Hg2SbCl (R3m)

Hg2SbCl was derived from Ag2PCl (R3m; itself made from AgSe by substitution) by replacing Ag by Au, then replacing P by Sb, then replacing Au by Hg.

How was it computed?
Structure relaxed by PBEsol in a DFT program. Relaxed separately: the machine-learned potential SevenNet-0.

Computing times, on virtual CPUs of a shared Intel Xeon (Granite Rapids) server
Method | k-points | One run
PBEsol | 10×10×10 | 2.8 min on 1 CPU
r2SCAN | 10×10×10 | 2.3 min on 1 CPU
SevenNet-0 | n/a | under 1 s on 1 CPU
One run is the wall time to compute the 4-atom cell from scratch, at fixed geometry with those k-points, plus any analysis of its bands, orbitals and charges, which differs between methods.

The cell's proportions changed by 42% as it relaxed. A machine-learned potential finds that this structure, once disturbed, distorts and gains at least 66 meV per atom. The density of states is a broadened average over interpolated bands, and can be 20% or more from the value at the Fermi level itself. The Fermi velocity is from interpolated bands, which at times puts it 10 to 20% too low.

Where are the atoms?
The crystal is trigonal (R3m). Its primitive cell in extended XYZ format, in Å:
4
Lattice="2.3486 4.0679 0 -2.3486 4.0679 0 0 -2.7119 6.9547" pbc="T T T"
Sb 0 5.424 4.085
Cl 0 2.712 0.919
Hg 0 5.424 6.779
Hg 0 2.712 3.866

What does the calculation predict?
Method | Formation energy (eV/atom) | Volume per atom (Å³) | Density of states at E_F (states/eV per atom) | Mean Fermi velocity (10⁵ m/s)
PBEsol | −0.145 | 33.22 | 0.19 | 4.2
SevenNet-0 | −0.257 | 35.58 | n/a | n/a

It has no band gap in PBEsol.

What is known of its stability?
At 0 K, SevenNet-0 finds a vibration that is very soft or unstable.